Relaxed structures: La2O3

In La2O3, one O atom in 18 (4-fold site) was replaced by N or F. All runs used one cell of 30 atoms, in which the atoms and the lattice relaxed.

N substituting for O (4-fold site) in La2O3 (P-3m1), 1 in 18, spin-polarized, relaxed in PBEsol (VASP):
{"group": "P31m", "cell": {"a": 6.775, "c": 12.056}, "sites": [["La", "1a", 0, 0, 0.3778], ["La", "1a", 0, 0, 0.8797], ["La", "2b", "1/3", "2/3", 0.3785], ["La", "2b", "1/3", "2/3", 0.877], ["La", "3c", 0, 0.3322, 0.6232], ["La", "3c", 0, 0.3385, 0.1224], ["N", "1a", 0, 0, 0.1694], ["O", "1a", 0, 0, 0.6774], ["O", "2b", "1/3", "2/3", 0.1784], ["O", "2b", "1/3", "2/3", 0.6768], ["O", "3c", 0, 0.3299, 0.8234], ["O", "3c", 0, 0.3336, 0.3234], ["O", "3c", 0, 0.6539, 0.9988], ["O", "3c", 0, 0.6666, 0.5002]]}

F substituting for O (4-fold site) in La2O3 (P-3m1), 1 in 18, relaxed in PBEsol (VASP):
{"group": "P31m", "cell": {"a": 6.773, "c": 12.084}, "sites": [["F", "1a", 0, 0, 0.1763], ["La", "1a", 0, 0, 0.3865], ["La", "1a", 0, 0, 0.8763], ["La", "2b", "1/3", "2/3", 0.3758], ["La", "2b", "1/3", "2/3", 0.8753], ["La", "3c", 0, 0.3345, 0.6237], ["La", "3c", 0, 0.347, 0.1192], ["O", "1a", 0, 0, 0.6762], ["O", "2b", "1/3", "2/3", 0.1766], ["O", "2b", "1/3", "2/3", 0.6776], ["O", "3c", 0, 0.3274, 0.3186], ["O", "3c", 0, 0.3333, 0.825], ["O", "3c", 0, 0.6676, 0.4983], ["O", "3c", 0, 0.6678, 0.0066]]}
